Relaxed structures: Mn22AuC6

A second Au atom was put on Mn sites at different distances from the first, in Au-doped Mn23C6. All runs used one cell of 29 atoms, in which the atoms and the lattice relaxed.

Mn22AuC6 (R3m), spin-polarized, relaxed in PBEsol (doubtful):
{"group": "R3m", "cell": {"a": 7.354, "c": 17.727}, "sites": [["Au", "3a", 0, 0, 0.3672], ["C", "9b", 0.0361, 0.518, 0.2412], ["C", "9b", 0.1733, 0.3466, 0.0936], ["Mn", "3a", 0, 0, 0.0047], ["Mn", "3a", 0, 0, 0.2297], ["Mn", "3a", 0, 0, 0.6184], ["Mn", "3a", 0, 0, 0.7514], ["Mn", "9b", 0.0179, 0.5089, 0.1276], ["Mn", "9b", 0.1097, 0.2194, 0.8903], ["Mn", "9b", 0.177, 0.3541, 0.2067], ["Mn", "9b", 0.2204, 0.4407, 0.7813], ["Mn", "18c", 0.0097, 0.3348, 0.6677]]}

Mn21Au2C6 (R3m), close pair, spin-polarized, relaxed in PBEsol (doubtful):
{"group": "R3m", "cell": {"a": 7.403, "c": 17.888}, "sites": [["Au", "3a", 0, 0, 0.2342], ["Au", "3a", 0, 0, 0.3775], ["C", "9b", 0.0312, 0.5156, 0.2426], ["C", "9b", 0.1732, 0.3464, 0.0934], ["Mn", "3a", 0, 0, 0.0018], ["Mn", "3a", 0, 0, 0.6245], ["Mn", "3a", 0, 0, 0.752], ["Mn", "9b", 0.0036, 0.5018, 0.1264], ["Mn", "9b", 0.1072, 0.2143, 0.8897], ["Mn", "9b", 0.1922, 0.3843, 0.2042], ["Mn", "9b", 0.2197, 0.4395, 0.7768], ["Mn", "18c", 0.0118, 0.336, 0.6684]]}

Mn21Au2C6 (Cm), middle pair, spin-polarized, relaxed in PBEsol (doubtful):
{"group": "Cm", "cell": {"a": 12.765, "b": 7.503, "c": 7.254, "beta": 124.63}, "sites": [["Au", "2a", 0.1257, 0.5, 0.8834], ["Au", "2a", 0.1258, 0.5, 0.3681], ["C", "2a", 0.2769, 0, 0.2769], ["C", "2a", 0.2916, 0.5, 0.7916], ["C", "4b", 0.492, 0.2392, 0.719], ["C", "4b", 0.492, 0.2392, 0.265], ["Mn", "2a", 0.2495, 0, 0.7496], ["Mn", "2a", 0.2915, 0.5, 0.2913], ["Mn", "2a", 0.3782, 0, 0.6148], ["Mn", "2a", 0.3783, 0, 0.1418], ["Mn", "2a", 0.4826, 0.5, 0.9825], ["Mn", "2a", 0.4986, 0.5, 0.6629], ["Mn", "2a", 0.4986, 0.5, 0.3343], ["Mn", "4b", 0.1157, 0.2523, 0.6156], ["Mn", "4b", 0.1608, 0.1563, 0.3257], ["Mn", "4b", 0.1608, 0.1564, 0.9959], ["Mn", "4b", 0.3299, 0.3201, 0.6552], ["Mn", "4b", 0.3299, 0.3202, 0.0046], ["Mn", "4b", 0.3841, 0.2301, 0.3841], ["Mn", "4b", 0.4863, 0.1756, 0.9863]]}

Mn21Au2C6 (R3m), far pair, spin-polarized, relaxed in PBEsol (doubtful):
{"group": "R3m", "cell": {"a": 7.389, "c": 17.876}, "sites": [["Au", "3a", 0, 0, 0.0014], ["Au", "3a", 0, 0, 0.3689], ["C", "9b", 0.0402, 0.5201, 0.2403], ["C", "9b", 0.1747, 0.3494, 0.0957], ["Mn", "3a", 0, 0, 0.2314], ["Mn", "3a", 0, 0, 0.6178], ["Mn", "3a", 0, 0, 0.7524], ["Mn", "9b", 0.0192, 0.5096, 0.128], ["Mn", "9b", 0.105, 0.5525, 0.5528], ["Mn", "9b", 0.1759, 0.3518, 0.2068], ["Mn", "9b", 0.217, 0.4339, 0.7837], ["Mn", "18c", 0.0142, 0.3449, 0.3344]]}
